Relaxed structures: SnO2

Biaxial strain was applied to SnO2 in the (110) plane. Positive strain is tensile. The atoms and the rest of the lattice relaxed, so that the only stress is the imposed one.

SnO2 (P42/mnm), -2.4% biaxial strain in the (110) plane, relaxed in PBE (VASP):
{"group": "Cmmm", "cell": {"a": 6.669, "b": 6.894, "c": 3.165}, "sites": [["O", "4h", 0.1943, 0, 0.5], ["O", "4i", 0, 0.3049, 0], ["Sn", "2a", 0, 0, 0], ["Sn", "2c", 0, 0.5, 0.5]]}

SnO2 (P42/mnm), -1.2% biaxial strain in the (110) plane, relaxed in PBE (VASP):
{"group": "Cmmm", "cell": {"a": 6.751, "b": 6.863, "c": 3.204}, "sites": [["O", "4h", 0.1939, 0, 0.5], ["O", "4i", 0, 0.3057, 0], ["Sn", "2a", 0, 0, 0], ["Sn", "2c", 0, 0.5, 0.5]]}

SnO2 (P42/mnm), +1.2% biaxial strain in the (110) plane, relaxed in PBE (VASP):
{"group": "Cmmm", "cell": {"a": 6.805, "b": 6.915, "c": 3.281}, "sites": [["O", "4g", 0.1927, 0.5, 0], ["O", "4j", 0, 0.193, 0.5], ["Sn", "2a", 0, 0, 0], ["Sn", "2c", 0, 0.5, 0.5]]}

SnO2 (P42/mnm), +2.4% biaxial strain in the (110) plane, relaxed in PBE (VASP):
{"group": "Cmmm", "cell": {"a": 6.777, "b": 6.997, "c": 3.32}, "sites": [["O", "4g", 0.192, 0.5, 0], ["O", "4j", 0, 0.1925, 0.5], ["Sn", "2a", 0, 0, 0], ["Sn", "2c", 0, 0.5, 0.5]]}

SnO2 (P42/mnm), +2.4% biaxial strain in the (110) plane, other dimensions held, relaxed in PBE (VASP):
{"group": "Cmmm", "cell": {"a": 6.833, "b": 6.997, "c": 3.32}, "sites": [["O", "4g", 0.192, 0.5, 0], ["O", "4j", 0, 0.1923, 0.5], ["Sn", "2a", 0, 0, 0], ["Sn", "2c", 0, 0.5, 0.5]]}
